Relaxed structures: InAl3Sb4

Films of InAl3Sb4 with (010) faces were cut to different thicknesses. Each has the bulk's composition, and bare surfaces. Indices refer to the conventional cell of the ordered crystal (Cm). On the cubic axes of the simpler crystal in which Al and In aren't told apart, (010) is of the type {110}. The in-plane lattice was held at the bulk's, and all atoms relaxed.

InAl3Sb4 (Cm), relaxed in HSE06 (VASP):
{"group": "Cm", "cell": {"a": 14.681, "b": 4.425, "c": 7.67, "beta": 99.99}, "sites": [["Al", "2a", 0.0015, 0.5, 0.504], ["Al", "2a", 0.25, 0, 0.7497], ["Al", "2a", 0.498, 0.5, 0.9957], ["In", "2a", 0.2507, 0.5, 0.2509], ["Sb", "2a", 0.1823, 0, 0.0482], ["Sb", "2a", 0.1863, 0.5, 0.5745], ["Sb", "2a", 0.4354, 0, 0.8116], ["Sb", "2a", 0.4459, 0.5, 0.3152]]}

InAl3Sb4 (Cm), relaxed in PBEsol (VASP):
{"group": "Cm", "cell": {"a": 14.657, "b": 4.425, "c": 7.653, "beta": 100.05}, "sites": [["Al", "2a", 0.0021, 0, 0.0042], ["Al", "2a", 0.2499, 0.5, 0.2506], ["Al", "2a", 0.4987, 0, 0.4961], ["In", "2a", 0.2493, 0, 0.7491], ["Sb", "2a", 0.0543, 0, 0.6846], ["Sb", "2a", 0.0644, 0.5, 0.1882], ["Sb", "2a", 0.3137, 0, 0.4258], ["Sb", "2a", 0.3176, 0.5, 0.9515]]}

The (010) surface of InAl3Sb4 (Cm), 4.4 Å film, relaxed in HSE06 (VASP):
16
Lattice="7.6698 0.004 0 -2.5554 14.4564 0 0 0 15.2127" pbc="T T F"
Sb 3.736 2.495 6.154
Sb 1.065 6.327 6.17
Sb -1.562 9.776 6.177
Sb 3.627 13.367 6.364
In 1.492 3.773 7.281
Al -1.116 7.39 7.257
Al 4.056 0.157 7.372
Al 4.045 10.94 7.377
Al 5.322 3.711 7.835
Al 2.778 7.385 7.841
In 0.214 11.001 7.932
Al 0.162 0.162 7.956
Sb 4.905 6.139 8.848
Sb -0.284 2.548 9.036
Sb -0.213 13.555 9.042
Sb 2.459 9.723 9.059

The (010) surface of InAl3Sb4 (Cm), 4.4 Å film, relaxed in PBEsol (VASP):
16
Lattice="7.6527 0 0 -2.5572 14.432 0 0 0 15.2127" pbc="T T F"
Sb 3.714 2.486 6.134
Sb 1.051 6.31 6.161
Sb -1.565 9.754 6.176
Sb 3.603 13.332 6.336
In 1.496 3.773 7.296
Al -1.11 7.38 7.29
Al 4.057 0.163 7.386
Al 4.035 10.923 7.398
Al 5.314 3.707 7.815
Al 2.779 7.379 7.827
Al 0.169 0.164 7.923
In 0.217 10.989 7.917
Sb 4.881 6.116 8.877
Sb -0.286 2.538 9.037
Sb 2.436 9.702 9.078
Sb -0.227 13.526 9.051

The (010) surface of InAl3Sb4 (Cm), 4.4 Å film, relaxed in r2SCAN (VASP):
16
Lattice="7.6806 0.0021 0 -2.5625 14.4817 0 0 0 15.2127" pbc="T T F"
Sb 3.74 2.498 6.151
Sb 1.064 6.339 6.169
Sb -1.565 9.793 6.176
Sb 3.628 13.387 6.365
In 1.495 3.782 7.281
Al -1.118 7.404 7.257
Al 4.06 0.156 7.368
Al 4.048 10.956 7.376
Al 5.329 3.715 7.837
Al 2.779 7.396 7.845
In 0.214 11.022 7.931
Al 0.163 0.163 7.956
Sb 4.909 6.146 8.848
Sb -0.284 2.553 9.037
Sb -0.217 13.579 9.043
Sb 2.459 9.739 9.062

The (010) surface of InAl3Sb4 (Cm), 6.6 Å film, relaxed in HSE06 (VASP):
24
Lattice="7.6698 0.004 0 -2.5554 14.4564 0 0 0 17.4254" pbc="T T F"
Sb -1.365 9.891 6.156
Sb 4.012 2.688 6.255
Sb 1.264 6.501 6.279
Sb 3.866 13.528 6.299
In 1.488 3.76 6.876
Al 4.098 0.147 7.003
Al -1.137 7.386 6.99
Al 4.029 10.967 6.967
Sb -0.253 2.507 8.713
Al 4.898 3.426 8.713
Sb 4.889 6.161 8.713
Al 2.314 7.073 8.713
Sb 2.428 9.769 8.713
In -0.284 10.665 8.713
Sb -0.204 13.523 8.713
Al 4.849 14.273 8.713
Al 4.098 0.147 10.423
Al -1.137 7.386 10.435
In 1.488 3.76 10.549
Al 4.029 10.967 10.458
Sb 1.264 6.501 11.146
Sb 3.866 13.528 11.126
Sb 4.012 2.688 11.171
Sb -1.365 9.891 11.27

The (010) surface of InAl3Sb4 (Cm), 6.6 Å film, relaxed in PBEsol (VASP):
24
Lattice="7.6527 0 0 -2.5572 14.432 0 0 0 17.4254" pbc="T T F"
Sb -1.358 9.88 6.147
Sb 4.013 2.687 6.243
Sb 1.268 6.493 6.264
Sb 3.858 13.508 6.282
In 1.5 3.761 6.898
Al 4.1 0.151 7.032
Al -1.128 7.38 7.014
Al 4.022 10.951 6.992
Sb -0.257 2.496 8.713
Al 4.869 3.405 8.713
Sb 4.86 6.14 8.713
Al 2.281 7.039 8.713
Sb 2.395 9.739 8.713
In -0.32 10.631 8.713
Sb -0.232 13.489 8.713
Al 4.798 14.229 8.713
Al 4.1 0.151 10.393
Al -1.128 7.38 10.412
Al 4.022 10.951 10.433
In 1.5 3.761 10.527
Sb 3.858 13.508 11.144
Sb 4.013 2.687 11.182
Sb 1.268 6.493 11.161
Sb -1.358 9.88 11.278

The (010) surface of InAl3Sb4 (Cm), 6.6 Å film, relaxed in r2SCAN (VASP):
24
Lattice="7.6806 0.0021 0 -2.5625 14.4817 0 0 0 17.4254" pbc="T T F"
Sb -1.37 9.909 6.147
Sb 4.017 2.693 6.247
Sb 1.269 6.512 6.271
Sb 3.865 13.55 6.29
In 1.49 3.768 6.871
Al 4.101 0.146 6.993
Al -1.138 7.399 6.979
Al 4.029 10.985 6.957
Sb -0.255 2.509 8.713
Al 4.903 3.432 8.713
Sb 4.9 6.173 8.713
Al 2.319 7.084 8.713
Sb 2.43 9.786 8.713
In -0.29 10.68 8.713
Sb -0.208 13.546 8.713
Al 4.849 14.293 8.713
Al 4.101 0.146 10.432
Al -1.138 7.399 10.446
Al 4.029 10.985 10.468
In 1.49 3.768 10.555
Sb 3.865 13.55 11.135
Sb 4.017 2.693 11.178
Sb 1.269 6.512 11.155
Sb -1.37 9.909 11.278

The (010) surface of InAl3Sb4 (Cm), 8.9 Å film, relaxed in HSE06 (VASP):
32
Lattice="7.6698 0.004 0 -2.5554 14.4564 0 0 0 19.6381" pbc="T T F"
Sb -1.372 9.885 6.087
Sb 3.993 2.685 6.186
Sb 1.287 6.507 6.269
Sb 3.854 13.523 6.301
In 1.546 3.8 7.009
Al 4.142 0.202 7.11
Al -1.066 7.442 7.079
Al 4.106 10.997 7.085
Al 4.973 3.508 8.54
In -0.151 10.74 8.514
Al 2.432 7.145 8.607
Al 4.934 14.33 8.617
Sb -0.215 2.548 8.781
Sb 4.972 6.206 8.767
Sb 2.516 9.823 8.836
Sb -0.147 13.569 8.788
Sb 3.793 2.594 10.803
Sb 1.131 6.341 10.85
Sb -1.493 9.776 10.857
Sb 3.694 13.434 10.871
Al 6.211 7.102 11.021
Al 1.154 14.373 11.031
In 1.127 3.512 11.124
Al 3.695 10.736 11.098
Al 2.864 7.43 12.528
Al 0.212 0.214 12.56
Al 5.383 3.768 12.553
In 0.268 11.028 12.63
Sb 5.132 6.295 13.337
Sb 0.01 13.735 13.369
Sb 2.715 9.913 13.452
Sb -0.094 2.657 13.551

The (010) surface of InAl3Sb4 (Cm), 8.9 Å film, relaxed in PBEsol (VASP):
32
Lattice="7.6527 0 0 -2.5572 14.432 0 0 0 19.6381" pbc="T T F"
Sb -1.363 9.875 6.078
Sb 3.981 2.682 6.167
Sb 1.283 6.494 6.258
Sb 3.841 13.499 6.276
In 1.556 3.802 7.043
Al 4.149 0.211 7.14
Al -1.053 7.445 7.112
Al 4.108 10.985 7.113
Al 4.947 3.494 8.528
In -0.164 10.714 8.513
Al 2.411 7.12 8.605
Al 4.901 14.291 8.605
Sb -0.223 2.538 8.79
Sb 4.95 6.188 8.779
Sb 2.498 9.798 8.848
Sb -0.164 13.538 8.792
Sb 3.777 2.582 10.79
Sb 1.115 6.322 10.846
Sb -1.501 9.754 10.849
Sb 3.672 13.404 10.859
Al 6.179 7.074 11.033
Al 1.133 14.336 11.033
In 1.115 3.498 11.125
Al 3.668 10.71 11.11
Al 0.225 0.229 12.526
Al 5.387 3.769 12.525
Al 2.871 7.427 12.498
In 0.277 11.018 12.595
Sb 5.12 6.283 13.362
Sb 0.005 13.71 13.38
Sb 2.702 9.898 13.471
Sb -0.084 2.659 13.56

The (010) surface of InAl3Sb4 (Cm), 8.9 Å film, relaxed in r2SCAN (VASP):
32
Lattice="7.6806 0.0021 0 -2.5625 14.4817 0 0 0 19.6381" pbc="T T F"
Sb -1.375 9.905 6.075
Sb 4.001 2.689 6.177
Sb 1.291 6.519 6.261
Sb 3.857 13.545 6.292
In 1.55 3.806 6.997
Al 4.145 0.198 7.089
Al -1.07 7.454 7.058
Al 4.105 11.013 7.065
Al 4.976 3.512 8.54
In -0.159 10.758 8.514
Al 2.434 7.156 8.608
Al 4.936 14.352 8.617
Sb -0.217 2.552 8.772
Sb 4.98 6.216 8.757
Sb 2.517 9.841 8.826
Sb -0.149 13.594 8.778
Sb 3.798 2.6 10.812
Sb 1.132 6.353 10.86
Sb -1.498 9.792 10.866
Sb 3.699 13.457 10.881
Al 6.217 7.111 11.022
Al 1.153 14.397 11.03
In 1.123 3.517 11.124
Al 3.695 10.753 11.098
Al 2.864 7.439 12.549
Al 0.211 0.214 12.58
Al 5.386 3.772 12.573
In 0.269 11.047 12.641
Sb 5.138 6.304 13.347
Sb 0.009 13.76 13.377
Sb 2.72 9.93 13.461
Sb -0.094 2.665 13.563

The (010) surface of InAl3Sb4 (Cm), 11.1 Å film, relaxed in HSE06 (VASP):
40
Lattice="7.6698 0.004 0 -2.5554 14.4564 0 0 0 21.8508" pbc="T T F"
Sb -1.327 9.907 6.111
Sb 4.05 2.721 6.247
Sb 1.313 6.54 6.302
Sb 3.899 13.551 6.321
In 1.574 3.824 6.955
Al 4.128 11.012 7.039
Al 4.176 0.217 7.095
Al -1.056 7.453 7.072
Al 4.993 3.517 8.632
In -0.15 10.748 8.572
Sb -0.198 2.554 8.681
Sb 4.971 6.214 8.744
Al 2.435 7.156 8.663
Sb 2.516 9.829 8.745
Sb -0.127 13.578 8.745
Al 4.961 14.343 8.656
Sb 3.868 2.633 10.925
In 1.191 3.547 10.925
Sb 1.179 6.383 10.925
Al 6.253 7.139 10.925
Sb -1.454 9.817 10.925
Al 3.726 10.785 10.925
Sb 3.764 13.476 10.925
Al 1.22 14.399 10.925
Sb 4.971 6.214 13.107
Sb 2.516 9.829 13.106
Sb -0.127 13.578 13.106
Sb -0.198 2.554 13.169
Al 4.993 3.517 13.219
Al 2.435 7.156 13.188
Al 4.961 14.343 13.195
In -0.15 10.748 13.279
Al 4.176 0.217 14.755
Al -1.056 7.453 14.779
Al 4.128 11.012 14.812
In 1.574 3.824 14.896
Sb 1.313 6.54 15.549
Sb 3.899 13.551 15.529
Sb 4.05 2.721 15.603
Sb -1.327 9.907 15.74

The (010) surface of InAl3Sb4 (Cm), 11.1 Å film, relaxed in PBEsol (VASP):
40
Lattice="7.6527 0 0 -2.5572 14.432 0 0 0 21.8508" pbc="T T F"
Sb -1.315 9.9 6.104
Sb 4.045 2.721 6.238
Sb 1.311 6.533 6.292
Sb 3.892 13.535 6.304
In 1.588 3.831 6.988
Al 4.184 0.227 7.127
Al -1.046 7.455 7.101
Al 4.131 11.003 7.062
Al 4.972 3.5 8.632
In -0.164 10.719 8.576
Sb -0.199 2.545 8.681
Sb 4.946 6.194 8.744
Al 2.414 7.131 8.662
Sb 2.498 9.803 8.743
Sb -0.143 13.543 8.743
Al 4.93 14.306 8.653
Sb 3.853 2.621 10.925
In 1.184 3.537 10.925
Sb 1.165 6.366 10.925
Al 6.227 7.115 10.925
Sb -1.461 9.796 10.925
Al 3.7 10.762 10.925
Sb 3.743 13.448 10.925
Al 1.199 14.362 10.925
Sb 4.946 6.194 13.107
Sb 2.498 9.803 13.108
Sb -0.143 13.543 13.108
Sb -0.199 2.545 13.169
Al 4.972 3.5 13.219
Al 2.414 7.131 13.189
Al 4.93 14.306 13.198
In -0.164 10.719 13.275
Al 4.184 0.227 14.724
Al -1.046 7.455 14.75
Al 4.131 11.003 14.789
In 1.588 3.831 14.862
Sb 3.892 13.535 15.547
Sb 4.045 2.721 15.613
Sb 1.311 6.533 15.559
Sb -1.315 9.9 15.747

The (010) surface of InAl3Sb4 (Cm), 11.1 Å film, relaxed in r2SCAN (VASP):
40
Lattice="7.6806 0.0021 0 -2.5625 14.4817 0 0 0 21.8508" pbc="T T F"
Sb -1.333 9.926 6.094
Sb 4.056 2.726 6.233
Sb 1.316 6.553 6.289
Sb 3.899 13.574 6.306
In 1.581 3.835 6.948
Al 4.128 11.029 7.019
Al 4.179 0.216 7.075
Al -1.059 7.466 7.052
Al 5.001 3.52 8.626
In -0.155 10.766 8.565
Al 4.962 14.365 8.648
Sb -0.197 2.556 8.673
Sb 4.979 6.223 8.734
Al 2.439 7.167 8.657
Sb 2.519 9.846 8.735
Sb -0.131 13.602 8.734
Sb 3.874 2.636 10.925
In 1.192 3.551 10.925
Sb 1.18 6.393 10.925
Al 6.261 7.147 10.925
Sb -1.46 9.833 10.925
Al 3.725 10.802 10.925
Sb 3.764 13.497 10.925
Al 1.215 14.421 10.925
Sb 4.979 6.223 13.117
Sb 2.519 9.846 13.116
Sb -0.131 13.602 13.117
Sb -0.197 2.556 13.178
Al 5.001 3.52 13.225
Al 2.439 7.167 13.194
Al 4.962 14.365 13.202
In -0.155 10.766 13.286
Al 4.179 0.216 14.776
Al -1.059 7.466 14.798
Al 4.128 11.029 14.832
In 1.581 3.835 14.903
Sb 3.899 13.574 15.545
Sb 4.056 2.726 15.618
Sb 1.316 6.553 15.562
Sb -1.333 9.926 15.756
